Relaxed structures: Sc3Ag3VSe8

In Sc3Ag3VSe8, every Se atom was replaced by S or Te. Each began in the structure of Sc3Ag3VSe8, and the atoms and the lattice relaxed within its symmetry.

Sc3Ag3VSe8 (R-3m), spin-polarized, unstable to distortion according to a learned potential, relaxed in PBEsol (our DFT code):
{"group": "R-3m", "cell": {"a": 7.537, "c": 19.877}, "sites": [["Ag", "9d", 0, 0.5, 0.5], ["Sc", "9e", 0, 0.5, 0], ["Se", "6c", 0, 0, 0.2542], ["Se", "18h", 0.0169, 0.5084, 0.7417], ["V", "3a", 0, 0, 0]]}

Sc3Ag3VSe8 (R-3m), spin-polarized, unstable to distortion according to a learned potential, relaxed in HSE06 (our DFT code) (doubtful):
{"group": "R-3m", "cell": {"a": 7.688, "c": 20.037}, "sites": [["Ag", "9d", 0, 0.5, 0.5], ["Sc", "9e", 0, 0.5, 0], ["Se", "6c", 0, 0, 0.2575], ["Se", "18h", 0.0121, 0.5061, 0.741], ["V", "3a", 0, 0, 0]]}

Sc3Ag3VSe8 (R-3m), spin-polarized, unstable to distortion according to a learned potential, relaxed in HISS (our DFT code) (doubtful):
{"group": "R-3m", "cell": {"a": 7.709, "c": 19.926}, "sites": [["Ag", "9d", 0, 0.5, 0.5], ["Sc", "9e", 0, 0.5, 0], ["Se", "6c", 0, 0, 0.2581], ["Se", "18h", 0.0115, 0.5058, 0.7408], ["V", "3a", 0, 0, 0]]}

Sc3Ag3VS8 (R-3m), spin-polarized, unstable to distortion according to a learned potential, relaxed in r2SCAN (GPAW):
{"group": "R-3m", "cell": {"a": 7.354, "c": 19.261}, "sites": [["Ag", "9d", 0, 0.5, 0.5], ["S", "6c", 0, 0, 0.2577], ["S", "18h", 0.0166, 0.5083, 0.7387], ["Sc", "9e", 0, 0.5, 0], ["V", "3a", 0, 0, 0]]}

Sc3Ag3VS8 (R-3m), spin-polarized, unstable to distortion according to a learned potential, relaxed in HSE06 (our DFT code) (doubtful):
{"group": "R-3m", "cell": {"a": 7.39, "c": 19.078}, "sites": [["Ag", "9d", 0, 0.5, 0.5], ["S", "6c", 0, 0, 0.2592], ["S", "18h", 0.0141, 0.5071, 0.7392], ["Sc", "9e", 0, 0.5, 0], ["V", "3a", 0, 0, 0]]}

Sc3Ag3VS8 (R-3m), spin-polarized, unstable to distortion according to a learned potential, relaxed in HISS (our DFT code) (doubtful):
{"group": "R-3m", "cell": {"a": 7.417, "c": 18.917}, "sites": [["Ag", "9d", 0, 0.5, 0.5], ["S", "6c", 0, 0, 0.2602], ["S", "18h", 0.0131, 0.5065, 0.7394], ["Sc", "9e", 0, 0.5, 0], ["V", "3a", 0, 0, 0]]}

Sc3Ag3VTe8 (R-3m), spin-polarized, unstable to distortion according to a learned potential, relaxed in r2SCAN (GPAW):
{"group": "R-3m", "cell": {"a": 8.198, "c": 21.401}, "sites": [["Ag", "9d", 0, 0.5, 0.5], ["Sc", "9e", 0, 0.5, 0], ["Te", "6c", 0, 0, 0.2536], ["Te", "18h", 0.0122, 0.5061, 0.7445], ["V", "3a", 0, 0, 0]]}

Sc3Ag3VTe8 (R-3m), spin-polarized, unstable to distortion according to a learned potential, relaxed in HSE06 (our DFT code):
{"group": "R-3m", "cell": {"a": 8.157, "c": 21.705}, "sites": [["Ag", "9d", 0, 0.5, 0.5], ["Sc", "9e", 0, 0.5, 0], ["Te", "6c", 0, 0, 0.2547], ["Te", "18h", 0.0122, 0.5061, 0.7437], ["V", "3a", 0, 0, 0]]}

Sc3Ag3VTe8 (R-3m), spin-polarized, unstable to distortion according to a learned potential, relaxed in HISS (our DFT code) (doubtful):
{"group": "R-3m", "cell": {"a": 8.08, "c": 21.969}, "sites": [["Ag", "9d", 0, 0.5, 0.5], ["Sc", "9e", 0, 0.5, 0], ["Te", "6c", 0, 0, 0.2554], ["Te", "18h", 0.0051, 0.5026, 0.7453], ["V", "3a", 0, 0, 0]]}

Sc3Ag3VS8 (R-3m), held on the lattice of Sc3Ag3VSe8, spin-polarized, relaxed in PBEsol (our DFT code):
{"group": "R-3m", "cell": {"a": 7.537, "c": 19.877}, "sites": [["Ag", "9d", 0, 0.5, 0.5], ["S", "6c", 0, 0, 0.26], ["S", "18h", 0.025, 0.5125, 0.7355], ["Sc", "9e", 0, 0.5, 0], ["V", "3a", 0, 0, 0]]}

Sc3Ag3VS8 (R-3m), held on the lattice of Sc3Ag3VSe8, spin-polarized, relaxed in r2SCAN (GPAW):
{"group": "R-3m", "cell": {"a": 7.679, "c": 20.005}, "sites": [["Ag", "9d", 0, 0.5, 0.5], ["S", "6c", 0, 0, 0.2619], ["S", "18h", 0.0219, 0.5109, 0.7348], ["Sc", "9e", 0, 0.5, 0], ["V", "3a", 0, 0, 0]]}

Sc3Ag3VS8 (R-3m), held on the lattice of Sc3Ag3VSe8, spin-polarized, relaxed in HISS (our DFT code):
{"group": "R-3m", "cell": {"a": 7.709, "c": 19.924}, "sites": [["Ag", "9d", 0, 0.5, 0.5], ["S", "6c", 0, 0, 0.2612], ["S", "18h", 0.014, 0.507, 0.733], ["Sc", "9e", 0, 0.5, 0], ["V", "3a", 0, 0, 0]]}
